Relaxed structures: TaVC2

In TaVC2, one Ta atom in 7 was replaced by Ti, Zr or Mo. All runs used one cell of 28 atoms, in which the atoms and the lattice relaxed.

Ti substituting for Ta in TaVC2 (R-3m), 1 in 7, relaxed in PBEsol:
{"group": "R-3", "cell": {"a": 8.036, "c": 14.737}, "sites": [["C", "6c", 0, 0, 0.2458], ["C", "18f", 0.047, 0.2354, 0.9128], ["C", "18f", 0.0478, 0.238, 0.4214], ["Ta", "18f", 0.0494, 0.2408, 0.667], ["Ti", "3a", 0, 0, 0], ["V", "3b", 0, 0, 0.5], ["V", "18f", 0.0473, 0.2343, 0.1654]]}

Zr substituting for Ta in TaVC2 (R-3m), 1 in 7, relaxed in PBEsol:
{"group": "R-3", "cell": {"a": 8.092, "c": 14.804}, "sites": [["C", "6c", 0, 0, 0.2551], ["C", "18f", 0.0472, 0.8094, 0.9211], ["C", "18f", 0.0494, 0.8053, 0.411], ["Ta", "18f", 0.0474, 0.8102, 0.1668], ["V", "3a", 0, 0, 0], ["V", "18f", 0.0503, 0.8103, 0.6668], ["Zr", "3b", 0, 0, 0.5]]}
